Relaxed structures: Cr5NiTe8

Biaxial strain was applied to Cr5NiTe8 in the (001) plane. Positive strain is tensile. Indices refer to the conventional cell of the ordered crystal (P2/m). The atoms and the rest of the lattice relaxed, so that the only stress is the imposed one.

Cr5NiTe8 (P2/m), spin-polarized, relaxed in PBEsol (VASP):
{"group": "P2/m", "cell": {"a": 6.744, "b": 3.892, "c": 11.743, "beta": 91.27}, "sites": [["Cr", "1h", 0.5, 0.5, 0.5], ["Cr", "2m", 0.0173, 0, 0.7501], ["Cr", "2n", 0.4828, 0.5, 0.7629], ["Ni", "1a", 0, 0, 0], ["Te", "2m", 0.3343, 0, 0.8865], ["Te", "2m", 0.3371, 0, 0.3664], ["Te", "2n", 0.1606, 0.5, 0.1256], ["Te", "2n", 0.1634, 0.5, 0.6197]]}

Cr5NiTe8 (P2/m), -0.5% biaxial strain in the (001) plane, spin-polarized, relaxed in PBEsol (VASP):
{"group": "P2/m", "cell": {"a": 6.711, "b": 3.872, "c": 11.802, "beta": 91.28}, "sites": [["Cr", "1h", 0.5, 0.5, 0.5], ["Cr", "2m", 0.0177, 0, 0.7504], ["Cr", "2n", 0.4823, 0.5, 0.7626], ["Ni", "1a", 0, 0, 0], ["Te", "2m", 0.3348, 0, 0.8869], ["Te", "2m", 0.3368, 0, 0.3664], ["Te", "2n", 0.1609, 0.5, 0.1255], ["Te", "2n", 0.1627, 0.5, 0.6195]]}

Cr5NiTe8 (P2/m), -1% biaxial strain in the (001) plane, spin-polarized, relaxed in PBEsol (VASP):
{"group": "P2/m", "cell": {"a": 6.677, "b": 3.853, "c": 11.862, "beta": 91.29}, "sites": [["Cr", "1h", 0.5, 0.5, 0.5], ["Cr", "2m", 0.0182, 0, 0.7507], ["Cr", "2n", 0.4817, 0.5, 0.7624], ["Ni", "1a", 0, 0, 0], ["Te", "2m", 0.3354, 0, 0.8873], ["Te", "2m", 0.3366, 0, 0.3664], ["Te", "2n", 0.1612, 0.5, 0.1255], ["Te", "2n", 0.1621, 0.5, 0.6193]]}

Cr5NiTe8 (P2/m), -1.5% biaxial strain in the (001) plane, spin-polarized, relaxed in PBEsol (VASP):
{"group": "P2/m", "cell": {"a": 6.643, "b": 3.833, "c": 11.927, "beta": 91.31}, "sites": [["Cr", "1h", 0.5, 0.5, 0.5], ["Cr", "2m", 0.0187, 0, 0.7509], ["Cr", "2n", 0.481, 0.5, 0.7622], ["Ni", "1a", 0, 0, 0], ["Te", "2m", 0.3358, 0, 0.8877], ["Te", "2m", 0.3365, 0, 0.3662], ["Te", "2n", 0.1615, 0.5, 0.6191], ["Te", "2n", 0.1615, 0.5, 0.1256]]}

Cr5NiTe8 (P2/m), -1.5% biaxial strain in the (001) plane, other dimensions held, spin-polarized, relaxed in PBEsol (VASP):
{"group": "P2/m", "cell": {"a": 6.643, "b": 3.833, "c": 11.743, "beta": 91.25}, "sites": [["Cr", "1h", 0.5, 0.5, 0.5], ["Cr", "2m", 0.0184, 0, 0.7504], ["Cr", "2n", 0.4815, 0.5, 0.7615], ["Ni", "1a", 0, 0, 0], ["Te", "2m", 0.3355, 0, 0.3671], ["Te", "2m", 0.3363, 0, 0.8878], ["Te", "2n", 0.1608, 0.5, 0.6177], ["Te", "2n", 0.1621, 0.5, 0.1254]]}
